Relaxed structures: GaAl3N4

In GaAl3N4 at 4 GPa, every Ga atom was replaced by B, Sc, Ti or Y. Each began in the structure of GaAl3N4, and the atoms and the lattice relaxed at 4 GPa within its symmetry.

GaAl3N4 (P-43m), at 4 GPa, relaxed in LDA (GPAW):
{"group": "P-43m", "cell": {"a": 4.366}, "sites": [["Al", "3c", 0, 0.5, 0.5], ["Ga", "1a", 0, 0, 0], ["N", "4e", 0.2572, 0.2572, 0.2572]]}

GaAl3N4 (P-43m), at 4 GPa, relaxed in r2SCAN (GPAW):
{"group": "P-43m", "cell": {"a": 4.39}, "sites": [["Al", "3c", 0, 0.5, 0.5], ["Ga", "1a", 0, 0, 0], ["N", "4e", 0.2571, 0.2571, 0.2571]]}

BAl3N4 (P-43m), at 4 GPa, relaxed in PBEsol (VASP):
{"group": "P-43m", "cell": {"a": 4.172}, "sites": [["Al", "3c", 0, 0.5, 0.5], ["B", "1a", 0, 0, 0], ["N", "4e", 0.2268, 0.2268, 0.2268]]}

BAl3N4 (P-43m), at 4 GPa, relaxed in LDA (GPAW):
{"group": "P-43m", "cell": {"a": 4.148}, "sites": [["Al", "3c", 0, 0.5, 0.5], ["B", "1a", 0, 0, 0], ["N", "4e", 0.2264, 0.2264, 0.2264]]}

ScAl3N4 (P-43m), at 4 GPa, relaxed in PBEsol (VASP):
{"group": "P-43m", "cell": {"a": 4.468}, "sites": [["Al", "3c", 0, 0.5, 0.5], ["N", "4e", 0.263, 0.263, 0.263], ["Sc", "1a", 0, 0, 0]]}

ScAl3N4 (P-43m), at 4 GPa, relaxed in LDA (GPAW):
{"group": "P-43m", "cell": {"a": 4.436}, "sites": [["Al", "3c", 0, 0.5, 0.5], ["N", "4e", 0.2623, 0.2623, 0.2623], ["Sc", "1a", 0, 0, 0]]}

TiAl3N4 (P-43m), at 4 GPa, relaxed in PBEsol (VASP):
{"group": "P-43m", "cell": {"a": 4.407}, "sites": [["Al", "3c", 0, 0.5, 0.5], ["N", "4e", 0.2551, 0.2551, 0.2551], ["Ti", "1a", 0, 0, 0]]}

TiAl3N4 (P-43m), at 4 GPa, relaxed in LDA (GPAW):
{"group": "P-43m", "cell": {"a": 4.381}, "sites": [["Al", "3c", 0, 0.5, 0.5], ["N", "4e", 0.2552, 0.2552, 0.2552], ["Ti", "1a", 0, 0, 0]]}

YAl3N4 (P-43m), at 4 GPa, relaxed in PBEsol (VASP):
{"group": "P-43m", "cell": {"a": 4.563}, "sites": [["Al", "3c", 0, 0.5, 0.5], ["N", "4e", 0.2725, 0.2725, 0.2725], ["Y", "1a", 0, 0, 0]]}

YAl3N4 (P-43m), at 4 GPa, relaxed in LDA (GPAW):
{"group": "P-43m", "cell": {"a": 4.531}, "sites": [["Al", "3c", 0, 0.5, 0.5], ["N", "4e", 0.2722, 0.2722, 0.2722], ["Y", "1a", 0, 0, 0]]}

YAl3N4 (P-43m), at 4 GPa, relaxed in r2SCAN (GPAW):
{"group": "P-43m", "cell": {"a": 4.57}, "sites": [["Al", "3c", 0, 0.5, 0.5], ["N", "4e", 0.2727, 0.2727, 0.2727], ["Y", "1a", 0, 0, 0]]}
